Relaxed structures: In3Ga2As3Sb2

Films of In3Ga2As3Sb2 with (11-20) faces were cut to different thicknesses. Each has the bulk's composition, and bare surfaces. Indices refer to the conventional cell of the ordered crystal (R3m). The in-plane lattice was held at the bulk's, and all atoms relaxed.

In3Ga2As3Sb2 (R3m), relaxed in PBE (VASP):
{"group": "R3m", "cell": {"a": 4.385, "c": 53.819}, "sites": [["As", "3a", 0, 0, 0.0057], ["As", "3a", 0, 0, 0.1984], ["As", "3a", 0, 0, 0.3986], ["Ga", "3a", 0, 0, 0.0522], ["Ga", "3a", 0, 0, 0.445], ["In", "3a", 0, 0, 0.2479], ["In", "3a", 0, 0, 0.656], ["In", "3a", 0, 0, 0.8484], ["Sb", "3a", 0, 0, 0.6027], ["Sb", "3a", 0, 0, 0.7951]]}

The (11-20) surface of In3Ga2As3Sb2 (R3m), 4.4 Å film, relaxed in PBE (VASP):
20
Lattice="18.1173 0 0 -1.0611 7.5198 0 0 0 15.1923" pbc="T T F"
Sb 14.617 0.645 5.959
Sb 6.907 1.917 6.183
As 10.297 5.005 6.226
As -0.178 3.799 6.274
As 2.755 6.587 6.504
In 17.075 1.453 7.196
In 9.425 2.722 7.304
Ga 1.981 4.367 7.313
In 12.63 5.786 7.251
Ga 4.977 7.197 7.374
Ga 5.508 3.437 7.818
Ga 2.512 0.607 7.879
In 13.16 2.026 7.941
In 8.894 6.482 7.889
In 16.545 5.213 7.996
As 3.286 2.827 8.688
As 0.352 0.039 8.918
As 10.827 1.245 8.967
Sb 6.377 5.677 9.009
Sb 14.087 4.405 9.233

The (11-20) surface of In3Ga2As3Sb2 (R3m), 6.6 Å film, relaxed in PBE (VASP):
30
Lattice="18.1173 0 0 -1.0611 7.5198 0 0 0 17.3845" pbc="T T F"
Sb 14.443 0.884 6.02
Sb 6.637 2.208 6.237
As 10.053 5.248 6.249
As -0.217 3.876 6.271
As 2.565 6.719 6.482
In 17.14 1.387 6.85
In 12.602 5.78 6.757
In 9.381 2.753 6.898
Ga 4.917 7.25 6.984
Ga 2.055 4.341 7.076
Ga 2.861 0.223 8.692
As 10.791 1.307 8.692
In 13.512 1.576 8.692
As 3.276 2.826 8.692
Ga 5.802 3.099 8.692
Sb 14.145 4.369 8.692
In 17.013 4.772 8.692
Sb 6.367 5.77 8.692
In 9.255 6.144 8.692
As -0.712 7.458 8.692
Ga 2.055 4.341 10.309
Ga 4.917 7.25 10.4
In 17.14 1.387 10.535
In 9.381 2.753 10.486
In 12.602 5.78 10.628
As 2.565 6.719 10.903
Sb 6.637 2.208 11.147
As -0.217 3.876 11.114
As 10.053 5.248 11.136
Sb 14.443 0.884 11.365

The (11-20) surface of In3Ga2As3Sb2 (R3m), 8.8 Å film, relaxed in PBE (VASP):
40
Lattice="18.1173 0 0 -1.0611 7.5198 0 0 0 19.5768" pbc="T T F"
Sb 14.514 0.845 5.844
Sb 6.615 2.197 6.204
As 10.024 5.253 6.215
As -0.206 3.874 6.273
As 2.577 6.705 6.578
In 12.543 5.859 6.822
In 17.109 1.423 6.957
In 9.301 2.813 7.026
Ga 4.904 7.295 7.124
Ga 2.006 4.354 7.236
In 13.412 1.716 8.358
In 16.867 4.87 8.542
Ga 5.721 3.191 8.562
In 9.183 6.244 8.566
Ga 2.804 0.296 8.679
As 10.756 1.371 8.728
As 3.233 2.868 8.802
Sb 14.034 4.454 8.763
Sb 6.326 5.82 8.803
As -0.749 7.509 8.773
Sb 14.564 0.694 10.814
Sb 6.857 2.06 10.774
As -0.219 3.749 10.804
As 10.225 5.131 10.849
As 2.702 6.628 10.775
Ga 2.273 4.056 10.898
In 17.397 1.11 11.034
In 9.714 2.484 11.011
Ga 5.19 6.951 11.015
In 12.882 5.476 11.219
Ga 2.537 0.595 12.341
Ga 5.435 3.535 12.452
In 16.578 5.183 12.62
In 8.77 6.573 12.551
In 13.074 2.099 12.755
As 3.108 2.946 12.999
As 0.325 0.114 13.304
As 10.555 1.493 13.362
Sb 6.084 5.957 13.373
Sb 13.984 4.605 13.733
